Computed properties of Sc4SnS3 (I4/mmm)

This crystal was modelled from Y4SnS3 (I4/mmm) by replacing Y by Sc.

Our DFT code relaxed the cell in r2SCAN, with our DFT code's soft PAW datasets, plane waves to 500 eV, Gaussian smearing of 0.1 eV. A copy was also relaxed with the hybrid HSE06 (our DFT code) and PBEsol (our DFT code).

Computing times, on virtual CPUs of a shared AMD EPYC server
Method | k-points | One run
r2SCAN (our DFT code) | 9×9×9 | 56 s on 1 CPU
PBEsol (our DFT code) | 9×9×9 | 41 s on 1 CPU
rMS-RPBEl (VASP) | 9×9×9 | not given
r2SCAN+SOC (our DFT code) | 9×9×9 | 61 s on 2 CPUs
HSE06 (our DFT code) | 7×7×7 | 32 s on 6 CPUs
One run is the wall time to compute the 8-atom cell from scratch, at fixed geometry with those k-points, plus any analysis of its bands, orbitals and charges, which differs between methods.

The formation energy's elemental references include the S8 molecule. The resistivity is only the part that phonons cause in a perfect, ordered crystal, by the Boltzmann equation with harmonic phonons and no thermal expansion. In tests, half of 74 compounds measured 1.1 to 2 times r2SCAN's value, or 1.2 to 2.1 times PBEsol's, in part from their defects. A quarter measured more, carbides often several times as much, and a few about a third less than was computed. The mean over directions is the inverse of the mean conductivity, and is near a polycrystal's value. HSE06 tends to make a metal's bands too wide and its moments too large, so a GGA is often nearer to measurement.

The crystal is tetragonal (I4/mmm). Its primitive cell in extended XYZ format, in Å:
8
Lattice="-2.7127 2.7127 5.3808 2.7127 -2.7127 5.3808 2.7127 2.7127 -5.3808" pbc="T T T"
S 0 0 5.381
S 0 2.713 2.69
S 2.713 0 2.69
Sc 0 2.713 0
Sc 2.713 0 0
Sc 0 0 2.798
Sc 0 0 7.964
Sn 0 0 0

Property | r2SCAN | HSE06 | PBEsol
Formation energy (eV/atom) | −1.705 | −1.621 | −1.589
Volume per atom (Å³) | 19.80 | 19.62 | 19.04
Resistivity from phonons at 300 K (mean over directions), in μΩ cm | 41.0 | n/a | 40.5
Bulk modulus (GPa) | n/a | 91 | 92

It has no band gap in r2SCAN, and the states at the Fermi level are mainly Sc d. It has none in HSE06 either.

At 0 K, r2SCAN finds no imaginary vibration in a supercell of 64 atoms.